NaMn2F6 (P321)

The starting structure is that of LiMnGaF6 (P321), with Li replaced by Na, and Ga replaced by Mn.

Method
VASP relaxed the atoms and the lattice in PBE+U, with PBE PAW potentials (F, Na_pv, Mn_pv), a 520 eV cutoff, Gaussian smearing of 0.05 eV, U = 3.9 eV on Mn d and 3×3×5 k-points along the computed cell's own vectors. r2SCAN was run once at that geometry, with no U, from the same starting spins. The spins are collinear and spin–orbit coupling is left out, so no moment has an orbital part. An atom's moment is the part within a sphere round it, so the atoms' moments needn't add up to the cell's. In a test, such moments on V to Ni lay typically 0.2 to 0.4 μB from measured ordered moments. In a test, a search of spin orders like the one below ended with antiparallel spins for three in four known antiferromagnets, and with parallel ones for seven in eight ferromagnets.

Computing times, on virtual CPUs of a shared Intel Xeon server
Method | k-points | Work | Runs | Total CPU time
PBE+U (VASP) | 3×3×5 | 1 cell of 27 atoms, relaxed | 16 | 11 h
r2SCAN (VASP) | 3×3×5 | 1 cell of 27 atoms, fixed geometry | 1 | 94 min
A total includes any relaxation, mostly from another method's geometry, and further runs for band edges, spin states, other properties or references, whose cells and meshes can differ.

The PBE+U formation energy is against the pure elements, each relaxed by the same method but with no U on Mn. It includes the fitted corrections of Wang et al. (2021) that the Materials Project uses: −0.462 eV for each F and −1.668 eV for each Mn. In a test on known compounds, such values lay typically 0.05 eV per atom from measured enthalpies, and over 0.18 in one case of ten. It doesn't show whether the crystal is stable against other compounds.

Results
Net spin moment of the 27-atom cell: PBE+U gives 27.00 μB, r2SCAN gives 27.00 μB
Formation energy: PBE+U gives −2.896 eV/atom
Volume: PBE+U gives 13.25 Å³ per atom

In PBE+U the state given has parallel spins, and a gap at the computed k-points. Its spins started with sizes of 5 μB on Mn. The crystal was first relaxed from a start with parallel spins, and two other patterns of signs were then tried at that geometry. The first state is the one given. The nearest other had antiparallel spins that don't cancel, with a net moment of 17.00 μB for this cell, and lay 25 meV per atom of Mn above it. An order that wasn't tried may lie lower. The relaxation kept the symmetry of the atoms and their starting spins. Any distortions of under 0.02 Å were then averaged out.

Structure
The crystal is trigonal, P321 (No. 150), with a = 9.273 Å, c = 4.803 Å. These and the sites are of the conventional cell, and the computed one has 27 atoms.

Element | Site | Position | Spin moment in PBE+U (μB) | Spin moment in r2SCAN (μB)
F | 6g | 0.2327, 0.1413, 0.2103 | 0.00 | 0.03
F | 6g | 0.5670, 0.1139, 0.2299 | −0.01 | 0.02
F | 6g | 0.2442, 0.4521, 0.2740 | 0.05 | 0.07
Na | 3f | 0, 0.3132, 1/2 | 0.00 | 0.00
Mn | 3e | 0, 0.6490, 0 | 4.02 | 4.00
Mn | 1a | 0, 0, 0 | 4.64 | 4.54
Mn | 2d | 2/3, 1/3, 0.4901 | 4.56 | 4.41